Crystal record: K2RbTlCd2Si2S8 (P222)

K2RbTlCd2Si2S8 was modelled from KTlCdSnTe4 (I222) by replacing Te by S, then replacing Sn by Si, then replacing 50% of the Tl by Rb in an ordered pattern.

How was it computed?
HSE06: hybrid DFT (VASP), gave the structure
G0W0@r2SCAN: many-body GW (VASP), at the HSE06 geometry

Computing times, on virtual CPUs of a shared Intel Xeon server
Method | k-points | One run
HSE06 (VASP) | 3×2×2 | 6.3 min on 16 CPUs
r2SCAN (VASP) | 4×3×3 | 5.2 min on 2 CPUs
MGGAC (VASP) | 4×3×3 | 5.9 min on 2 CPUs
mBJ (VASP) | 4×3×3 | 5.5 min on 2 CPUs
CAM-B3LYP (VASP) | 2×2×2 | 2.9 min on 16 CPUs
G0W0@r2SCAN (VASP) | 2×2×2 | 78 min on 16 CPUs
evGW0@r2SCAN (VASP) | 2×2×2 | 93 min on 16 CPUs
One run is the wall time to compute the 16-atom cell from scratch, at fixed geometry with those k-points, plus any analysis of its bands, orbitals and charges, which differs between methods. Semilocal runs correct the energies, forces and stresses of HSE06 (VASP) for a coarse k-mesh, and a single run's time leaves them out.

A machine-learned potential finds that this structure, once disturbed, distorts and gains at least 15 meV per atom. The G0W0@r2SCAN gap is rough, as its basis and k-mesh aren't fully converged. Spin-orbit coupling is left out of the properties listed below, though the crystal holds Tl. The formation energy's elemental references include the S8 molecule. The HSE06 k-mesh is coarse, which can put its gap about 0.05 eV off.

Where are the atoms?
data_K2RbTlCd2Si2S8
_symmetry_space_group_name_H-M 'P222'
_symmetry_Int_Tables_number 16
_cell_length_a 6.562
_cell_length_b 7.811
_cell_length_c 7.908
_cell_angle_alpha 90
_cell_angle_beta 90
_cell_angle_gamma 90
loop_
_atom_site_label
_atom_site_fract_x
_atom_site_fract_y
_atom_site_fract_z
K1 0 0 0
K2 0.5 0.5 0.5
Cd1 0 0 0.5
Cd2 0.5 0.5 0
Si1 0 0.5 0
Si2 0.5 0 0.5
S1 0.2013 0.3475 0.1516
S2 0.2975 0.1543 0.6494
Rb1 0.5 0 0
Tl1 0 0.5 0.5

What is known of its stability?
At 0 K, PBEsol in the program VASP finds no imaginary vibration at the zone centre, though the machine-learned potential SevenNet-l3i5+D3(BJ) finds a vibration that is very soft or unstable.

What does the calculation predict?
Property | HSE06 | G0W0@r2SCAN
Band gap (eV) | 3.83 | 4.46
Formation energy (eV/atom) | −0.943 | n/a
Volume per atom (Å³) | 25.34 | n/a
Harmonic-mean electron mass (m_e) | 0.479 | n/a

In HSE06 the gap is nearly direct in this ordered cell; the valence edge is mainly S p. The self-consistent evGW0@r2SCAN in the program VASP gives a band gap of 4.59 eV. CAM-B3LYP typically makes a semiconductor's gap 2.5 eV too wide. The hybrid CAM-B3LYP in the program VASP disagrees on the band gap, giving 6.64 eV. LDA in the program Quantum ESPRESSO disagrees on the band gap, giving 2.66 eV.